Computed properties of Y3Pd2Cu (P4/mmm)

Y3Pd2Cu was derived from Y3Pd2Zn (P4/mmm) by replacing Zn by Cu.

The geometry is from r2SCAN (500 eV cutoff) under symmetry constraints. Values from the hybrid HSE06 follow a separate relaxation.

Computing times, on virtual CPUs of a shared Intel Xeon server
Method | k-points | One run
r2SCAN | 12×12×4 | 1.9 min on 1 CPU
r2SCAN+SOC | 12×12×4 | 2.6 min on 2 CPUs
HSE06 | 10×10×3 | 59 s on 6 CPUs
One run is the wall time to compute the 6-atom cell from scratch, at fixed geometry with those k-points, plus any analysis of its bands, orbitals and charges, which differs between methods.

The plasma energy is the unscreened one, from the bands' slopes on the Fermi surface, which was sampled on a fine grid of its own, and not on the k-mesh. It is not the plasmon's energy, which is shifted by transitions between bands. Among metals that have been measured, Drude fits to optical data mostly come within 10% of such values for simple and noble metals. They are up to about 40% lower for transition metals and their compounds, and lower still for strongly correlated ones. The mean over directions is a root mean square. The resistivity is only the part that phonons cause in a perfect, ordered crystal, by the Boltzmann equation with harmonic phonons and no thermal expansion. In tests, half of 74 compounds measured 1.1 to 2 times r2SCAN's value, or 1.2 to 2.1 times PBEsol's, in part from their defects. A quarter measured more, carbides often several times as much, and a few about a third less than was computed. The mean over directions is the inverse of the mean conductivity, and is near a polycrystal's value. HSE06 tends to make a metal's bands too wide and its moments too large, so a GGA is often nearer to measurement.

Property | r2SCAN | HSE06
Formation energy (eV/atom) | −0.689 | −0.765
Volume per atom (Å³) | 21.22 | 21.48
Resistivity from phonons at 300 K (mean over directions), in μΩ cm | 19.0 | n/a
Drude plasma energy (mean over directions), in eV | 4.91 | n/a

It has no band gap in r2SCAN. It has none in HSE06 either.

At 0 K, r2SCAN finds no imaginary vibration in a supercell of 192 atoms.

The crystal is tetragonal (P4/mmm). Its primitive cell in extended XYZ format, in Å:
6
Lattice="3.4988 0 0 0 3.4988 0 0 0 10.4004" pbc="T T T"
Cu 1.749 1.749 5.2
Y 0 0 0
Y 0 0 3.484
Y 0 0 6.917
Pd 1.749 1.749 1.723
Pd 1.749 1.749 8.677